Relaxed structures: SnZnO2

In SnZnO2, every Zn atom was replaced by Mg or Cd. Each began in the structure of SnZnO2, and the atoms and the lattice relaxed within its symmetry.

SnZnO2 (P4mm), unstable to distortion according to a learned potential, relaxed in rev-vdW-DF2 (VASP):
{"group": "P4mm", "cell": {"a": 3.925, "c": 13.351}, "sites": [["O", "2c", 0, 0.5, 0.3339], ["O", "2c", 0, 0.5, 0.6628], ["O", "2c", 0, 0.5, 0.9933], ["Sn", "1a", 0, 0, 0.0784], ["Sn", "1a", 0, 0, 0.4159], ["Sn", "1b", 0.5, 0.5, 0.9077], ["Zn", "1a", 0, 0, 0.6282], ["Zn", "1b", 0.5, 0.5, 0.297], ["Zn", "1b", 0.5, 0.5, 0.6927]]}

SnMgO2 (P4mm), unstable to distortion according to a learned potential, relaxed in LDA (CP2K):
{"group": "P4mm", "cell": {"a": 3.889, "c": 13.214}, "sites": [["Mg", "1a", 0, 0, 0.6472], ["Mg", "1b", 0.5, 0.5, 0.3], ["Mg", "1b", 0.5, 0.5, 0.6751], ["O", "2c", 0, 0.5, 0.3337], ["O", "2c", 0, 0.5, 0.665], ["O", "2c", 0, 0.5, 0.9925], ["Sn", "1a", 0, 0, 0.0755], ["Sn", "1a", 0, 0, 0.4139], ["Sn", "1b", 0.5, 0.5, 0.9059]]}

SnCdO2 (P4mm), unstable to distortion according to a learned potential, relaxed in rev-vdW-DF2 (VASP):
{"group": "P4mm", "cell": {"a": 4.006, "c": 14.054}, "sites": [["Cd", "1a", 0, 0, 0.5972], ["Cd", "1b", 0.5, 0.5, 0.256], ["Cd", "1b", 0.5, 0.5, 0.7246], ["O", "2c", 0, 0.5, 0.0063], ["O", "2c", 0, 0.5, 0.3299], ["O", "2c", 0, 0.5, 0.6662], ["Sn", "1a", 0, 0, 0.0895], ["Sn", "1a", 0, 0, 0.3969], ["Sn", "1b", 0.5, 0.5, 0.9313]]}

SnCdO2 (P4mm), unstable to distortion according to a learned potential, relaxed in LDA (CP2K):
{"group": "P4mm", "cell": {"a": 3.888, "c": 13.874}, "sites": [["Cd", "1a", 0, 0, 0.5934], ["Cd", "1b", 0.5, 0.5, 0.2499], ["Cd", "1b", 0.5, 0.5, 0.7302], ["O", "2c", 0, 0.5, 0.0058], ["O", "2c", 0, 0.5, 0.3302], ["O", "2c", 0, 0.5, 0.6662], ["Sn", "1a", 0, 0, 0.0935], ["Sn", "1a", 0, 0, 0.3967], ["Sn", "1b", 0.5, 0.5, 0.9317]]}

SnCdO2 (P4mm), held on the lattice of SnZnO2, relaxed in rev-vdW-DF2 (VASP):
{"group": "P4mm", "cell": {"a": 3.925, "c": 13.343}, "sites": [["Cd", "1a", 0, 0, 0.5931], ["Cd", "1b", 0.5, 0.5, 0.2413], ["Cd", "1b", 0.5, 0.5, 0.7321], ["O", "2c", 0, 0.5, 0.0114], ["O", "2c", 0, 0.5, 0.3235], ["O", "2c", 0, 0.5, 0.667], ["Sn", "1a", 0, 0, 0.1018], ["Sn", "1a", 0, 0, 0.3927], ["Sn", "1b", 0.5, 0.5, 0.9351]]}

SnCdO2 (P4mm), held on the lattice of SnZnO2, relaxed in LDA (CP2K):
{"group": "P4mm", "cell": {"a": 3.826, "c": 13.032}, "sites": [["Cd", "1a", 0, 0, 0.591], ["Cd", "1b", 0.5, 0.5, 0.2372], ["Cd", "1b", 0.5, 0.5, 0.7358], ["O", "2c", 0, 0.5, 0.0109], ["O", "2c", 0, 0.5, 0.3238], ["O", "2c", 0, 0.5, 0.6669], ["Sn", "1a", 0, 0, 0.1046], ["Sn", "1a", 0, 0, 0.3926], ["Sn", "1b", 0.5, 0.5, 0.9356]]}
